ZrNiCuSi2 (I-4m2)

The starting structure is a calculated one from the Alexandria database (agm005018489).

r2SCAN: meta-GGA DFT (our DFT code), gave the structure
HSE06: hybrid DFT (our DFT code), relaxed for itself

Computing times, on virtual CPUs of a shared AMD EPYC server
Method | k-points | One run
r2SCAN (our DFT code) | 10×10×10 | 47 s on 1 CPU
r2SCAN+rVV10 (our DFT code) | 10×10×10 | 31 s on 1 CPU
TM (VASP) | 10×10×10 | not given
HSE06 (our DFT code) | 8×8×8 | 42 s on 4 CPUs
PBEsol+DMFT (w2dynamics) | 14×14×14 | not given
One run is the wall time to compute the 5-atom cell from scratch, at fixed geometry with those k-points, plus any analysis of its bands, orbitals and charges, which differs between methods. DMFT's k-points and times are for primitive cells, which can have fewer atoms, and one run covers its bands and all the iterations of its loop.

The properties listed below are for a state with no moment on Ni. The plasma energy is the unscreened one, from the bands' slopes on the Fermi surface, which was sampled on a fine grid of its own, and not on the k-mesh. It is not the plasmon's energy, which is shifted by transitions between bands. Among metals that have been measured, Drude fits to optical data mostly come within 10% of such values for simple and noble metals. They are up to about 40% lower for transition metals and their compounds, and lower still for strongly correlated ones. The mean over directions is a root mean square. The resistivity is only the part that phonons cause in a perfect, ordered crystal, by the Boltzmann equation with harmonic phonons and no thermal expansion. In tests, half of 74 compounds measured 1.1 to 2 times r2SCAN's value, or 1.2 to 2.1 times PBEsol's, in part from their defects. A quarter measured more, carbides often several times as much, and a few about a third less than was computed. The mean over directions is the inverse of the mean conductivity, and is near a polycrystal's value. HSE06 tends to make a metal's bands too wide and its moments too large, so a GGA is often nearer to measurement.

The crystal is tetragonal (I-4m2). Its primitive cell in extended XYZ format, in Å:
5
Lattice="-3.739 0 0 0 3.739 0 1.8695 -1.8695 -4.9571" pbc="T T T"
Si -1.87 1.87 -1.155
Si 0 0 -3.802
Ni 0 1.87 -2.479
Cu -1.87 0 -2.479
Zr 0 0 0

Property | r2SCAN | HSE06
Formation energy (eV/atom) | −0.701 | −0.722
Volume per atom (Å³) | 13.86 | 13.86
Resistivity from phonons at 300 K (mean over directions), in μΩ cm | 12.3 | n/a
Drude plasma energy (mean over directions), in eV | 4.13 | n/a

It has no band gap in r2SCAN, and the states at the Fermi level are mainly Zr d and Ni d. It has none in HSE06 either. BLYP in the program VASP disagrees on the formation energy, giving −0.487 eV/atom. Dynamical mean-field theory (PBEsol+DMFT in w2dynamics; U = 8.5 eV and J = 0.93 eV on Ni d) describes the paramagnet at 600 K. Such results depend on U and J. The paramagnet is a Fermi liquid. It has a mass enhancement of 1.1 and no large unscreened d moment.

At 0 K, r2SCAN finds no imaginary vibration in a supercell of 320 atoms.